Relaxed structures: Ga3Al3N4P2

In Ga3Al3N4P2, every P atom was replaced by As or Sb. Each began in the structure of Ga3Al3N4P2, and the atoms and the lattice relaxed within its symmetry.

Ga3Al3N4P2 (P3m1), relaxed in r2SCAN-L (VASP):
{"group": "P3m1", "cell": {"a": 3.35, "c": 16.754}, "sites": [["Al", "1b", "1/3", "2/3", 0.3432], ["Al", "1b", "1/3", "2/3", 0.6373], ["Al", "1b", "1/3", "2/3", 0.9905], ["Ga", "1c", "2/3", "1/3", 0.1958], ["Ga", "1c", "2/3", "1/3", 0.4903], ["Ga", "1c", "2/3", "1/3", 0.8428], ["N", "1b", "1/3", "2/3", 0.4562], ["N", "1c", "2/3", "1/3", 0.3139], ["N", "1c", "2/3", "1/3", 0.6085], ["N", "1c", "2/3", "1/3", 0.9615], ["P", "1b", "1/3", "2/3", 0.1314], ["P", "1b", "1/3", "2/3", 0.7786]]}

Ga3Al3N4As2 (P3m1), relaxed in r2SCAN (VASP):
{"group": "P3m1", "cell": {"a": 3.382, "c": 17.14}, "sites": [["Al", "1b", "1/3", "2/3", 0.3462], ["Al", "1b", "1/3", "2/3", 0.6307], ["Al", "1b", "1/3", "2/3", 0.988], ["As", "1b", "1/3", "2/3", 0.1321], ["As", "1b", "1/3", "2/3", 0.7753], ["Ga", "1c", "2/3", "1/3", 0.2028], ["Ga", "1c", "2/3", "1/3", 0.4887], ["Ga", "1c", "2/3", "1/3", 0.8458], ["N", "1b", "1/3", "2/3", 0.4569], ["N", "1c", "2/3", "1/3", 0.3177], ["N", "1c", "2/3", "1/3", 0.6045], ["N", "1c", "2/3", "1/3", 0.9613]]}

Ga3Al3N4As2 (P3m1), relaxed in PBEsol (VASP):
{"group": "P3m1", "cell": {"a": 3.37, "c": 17.213}, "sites": [["Al", "1b", "1/3", "2/3", 0.3464], ["Al", "1b", "1/3", "2/3", 0.6297], ["Al", "1b", "1/3", "2/3", 0.9875], ["As", "1b", "1/3", "2/3", 0.1317], ["As", "1b", "1/3", "2/3", 0.7744], ["Ga", "1c", "2/3", "1/3", 0.2041], ["Ga", "1c", "2/3", "1/3", 0.4887], ["Ga", "1c", "2/3", "1/3", 0.8467], ["N", "1b", "1/3", "2/3", 0.4572], ["N", "1c", "2/3", "1/3", 0.3182], ["N", "1c", "2/3", "1/3", 0.604], ["N", "1c", "2/3", "1/3", 0.9613]]}

Ga3Al3N4Sb2 (P3m1), unstable to distortion according to a learned potential, relaxed in r2SCAN (VASP):
{"group": "P3m1", "cell": {"a": 3.119, "c": 22.954}, "sites": [["Al", "1b", "1/3", "2/3", 0.3732], ["Al", "1b", "1/3", "2/3", 0.5965], ["Al", "1b", "1/3", "2/3", 0.9892], ["Ga", "1c", "2/3", "1/3", 0.2603], ["Ga", "1c", "2/3", "1/3", 0.485], ["Ga", "1c", "2/3", "1/3", 0.8765], ["N", "1b", "1/3", "2/3", 0.4561], ["N", "1c", "2/3", "1/3", 0.3487], ["N", "1c", "2/3", "1/3", 0.5712], ["N", "1c", "2/3", "1/3", 0.9659], ["Sb", "1b", "1/3", "2/3", 0.1107], ["Sb", "1b", "1/3", "2/3", 0.7166]]}

Ga3Al3N4Sb2 (P3m1), unstable to distortion according to a learned potential, relaxed in PBEsol (VASP):
{"group": "P3m1", "cell": {"a": 3.115, "c": 22.247}, "sites": [["Al", "1b", "1/3", "2/3", 0.3707], ["Al", "1b", "1/3", "2/3", 0.6013], ["Al", "1b", "1/3", "2/3", 0.9877], ["Ga", "1c", "2/3", "1/3", 0.2539], ["Ga", "1c", "2/3", "1/3", 0.4861], ["Ga", "1c", "2/3", "1/3", 0.871], ["N", "1b", "1/3", "2/3", 0.4564], ["N", "1c", "2/3", "1/3", 0.345], ["N", "1c", "2/3", "1/3", 0.5747], ["N", "1c", "2/3", "1/3", 0.9636], ["Sb", "1b", "1/3", "2/3", 0.1138], ["Sb", "1b", "1/3", "2/3", 0.7255]]}

Ga3Al3N4Sb2 (P3m1), unstable to distortion according to a learned potential, relaxed in r2SCAN-L (VASP):
{"group": "P3m1", "cell": {"a": 3.124, "c": 22.986}, "sites": [["Al", "1b", "1/3", "2/3", 0.3733], ["Al", "1b", "1/3", "2/3", 0.5967], ["Al", "1b", "1/3", "2/3", 0.9894], ["Ga", "1c", "2/3", "1/3", 0.2601], ["Ga", "1c", "2/3", "1/3", 0.4852], ["Ga", "1c", "2/3", "1/3", 0.8766], ["N", "1b", "1/3", "2/3", 0.456], ["N", "1c", "2/3", "1/3", 0.3488], ["N", "1c", "2/3", "1/3", 0.5715], ["N", "1c", "2/3", "1/3", 0.9662], ["Sb", "1b", "1/3", "2/3", 0.1101], ["Sb", "1b", "1/3", "2/3", 0.7162]]}

Ga3Al3N4As2 (P3m1), held on the lattice of Ga3Al3N4P2, relaxed in r2SCAN (VASP):
{"group": "P3m1", "cell": {"a": 3.352, "c": 16.716}, "sites": [["Al", "1b", "1/3", "2/3", 0.3457], ["Al", "1b", "1/3", "2/3", 0.6301], ["Al", "1b", "1/3", "2/3", 0.9877], ["As", "1b", "1/3", "2/3", 0.1315], ["As", "1b", "1/3", "2/3", 0.7745], ["Ga", "1c", "2/3", "1/3", 0.2024], ["Ga", "1c", "2/3", "1/3", 0.4883], ["Ga", "1c", "2/3", "1/3", 0.8455], ["N", "1b", "1/3", "2/3", 0.458], ["N", "1c", "2/3", "1/3", 0.319], ["N", "1c", "2/3", "1/3", 0.6053], ["N", "1c", "2/3", "1/3", 0.962]]}

Ga3Al3N4As2 (P3m1), held on the lattice of Ga3Al3N4P2, relaxed in PBEsol (VASP):
{"group": "P3m1", "cell": {"a": 3.346, "c": 16.738}, "sites": [["Al", "1b", "1/3", "2/3", 0.3462], ["Al", "1b", "1/3", "2/3", 0.6284], ["Al", "1b", "1/3", "2/3", 0.9867], ["As", "1b", "1/3", "2/3", 0.131], ["As", "1b", "1/3", "2/3", 0.7733], ["Ga", "1c", "2/3", "1/3", 0.2042], ["Ga", "1c", "2/3", "1/3", 0.4882], ["Ga", "1c", "2/3", "1/3", 0.8462], ["N", "1b", "1/3", "2/3", 0.4588], ["N", "1c", "2/3", "1/3", 0.32], ["N", "1c", "2/3", "1/3", 0.6048], ["N", "1c", "2/3", "1/3", 0.9621]]}
